Relaxed structures: Ta2NbN3

Biaxial strain was applied to Ta2NbN3 in the (001) plane. Positive strain is tensile. Indices refer to the conventional cell of the ordered crystal (Imm2). On the hexagonal axes of the simpler crystal in which Nb and Ta aren't told apart, (001) is of the type {11-20}. The atoms and the rest of the lattice relaxed, so that the only stress is the imposed one.

Ta2NbN3 (Imm2), relaxed in r2SCAN (VASP):
{"group": "Imm2", "cell": {"a": 5.828, "b": 9.033, "c": 5.215}, "sites": [["N", "4c", 0.2464, 0.5, 0.6406], ["N", "8e", 0.2497, 0.1953, 0.5547], ["Nb", "4d", 0, 0.166, 0.2491], ["Ta", "4c", 0.249, 0.5, 0.2501], ["Ta", "4d", 0, 0.3326, 0.7508]]}

Ta2NbN3 (Imm2), -1.2% biaxial strain in the (001) plane, relaxed in r2SCAN (VASP):
{"group": "Imm2", "cell": {"a": 5.758, "b": 8.924, "c": 5.258}, "sites": [["N", "4c", 0.2466, 0, 0.6401], ["N", "8e", 0.2497, 0.3046, 0.5538], ["Nb", "4d", 0, 0.3336, 0.2495], ["Ta", "4c", 0.2491, 0, 0.2516], ["Ta", "4d", 0, 0.1677, 0.7513]]}

Ta2NbN3 (Imm2), -1.2% biaxial strain in the (001) plane, relaxed in PBEsol (VASP):
{"group": "Imm2", "cell": {"a": 5.723, "b": 8.876, "c": 5.231}, "sites": [["N", "4c", 0.2474, 0.5, 0.6415], ["N", "8e", 0.2497, 0.1959, 0.553], ["Nb", "4d", 0, 0.1665, 0.2496], ["Ta", "4c", 0.2493, 0.5, 0.2518], ["Ta", "4d", 0, 0.3322, 0.7512]]}

Ta2NbN3 (Imm2), +1.2% biaxial strain in the (001) plane, relaxed in r2SCAN (VASP):
{"group": "Imm2", "cell": {"a": 5.898, "b": 9.141, "c": 5.173}, "sites": [["N", "4c", 0.2461, 0.5, 0.6409], ["N", "8e", 0.2498, 0.1951, 0.5556], ["Nb", "4d", 0, 0.1658, 0.2489], ["Ta", "4c", 0.2488, 0.5, 0.2486], ["Ta", "4d", 0, 0.3329, 0.7503]]}

Ta2NbN3 (Imm2), +1.2% biaxial strain in the (001) plane, relaxed in PBEsol (VASP):
{"group": "Imm2", "cell": {"a": 5.862, "b": 9.092, "c": 5.143}, "sites": [["N", "4c", 0.247, 0.5, 0.6426], ["N", "8e", 0.2498, 0.1959, 0.5549], ["Nb", "4d", 0, 0.1658, 0.2489], ["Ta", "4c", 0.249, 0.5, 0.2485], ["Ta", "4d", 0, 0.333, 0.7502]]}

Ta2NbN3 (Imm2), +2.4% biaxial strain in the (001) plane, relaxed in r2SCAN (VASP):
{"group": "Imm2", "cell": {"a": 5.968, "b": 9.25, "c": 5.132}, "sites": [["N", "4c", 0.2458, 0, 0.6412], ["N", "8e", 0.2499, 0.3052, 0.5564], ["Nb", "4d", 0, 0.3344, 0.2488], ["Ta", "4c", 0.2485, 0, 0.2471], ["Ta", "4d", 0, 0.1669, 0.75]]}

Ta2NbN3 (Imm2), +2.4% biaxial strain in the (001) plane, relaxed in PBEsol (VASP):
{"group": "Imm2", "cell": {"a": 5.931, "b": 9.2, "c": 5.101}, "sites": [["N", "4c", 0.2467, 0, 0.6432], ["N", "8e", 0.2499, 0.3044, 0.5557], ["Nb", "4d", 0, 0.3345, 0.2487], ["Ta", "4c", 0.2488, 0, 0.247], ["Ta", "4d", 0, 0.1667, 0.7498]]}

Ta2NbN3 (Imm2), +2.4% biaxial strain in the (001) plane, other dimensions held, relaxed in r2SCAN (VASP):
{"group": "Imm2", "cell": {"a": 5.968, "b": 9.25, "c": 5.215}, "sites": [["N", "4c", 0.2456, 0.5, 0.6393], ["N", "8e", 0.2498, 0.1942, 0.5564], ["Nb", "4d", 0, 0.1658, 0.2489], ["Ta", "4c", 0.2485, 0.5, 0.2484], ["Ta", "4d", 0, 0.3329, 0.7504]]}

Ta2NbN3 (Imm2), +2.4% biaxial strain in the (001) plane, other dimensions held, relaxed in PBEsol (VASP):
{"group": "Imm2", "cell": {"a": 5.931, "b": 9.2, "c": 5.186}, "sites": [["N", "4c", 0.2465, 0, 0.6411], ["N", "8e", 0.2499, 0.3049, 0.5557], ["Nb", "4d", 0, 0.3342, 0.2489], ["Ta", "4c", 0.2488, 0, 0.2483], ["Ta", "4d", 0, 0.167, 0.7503]]}
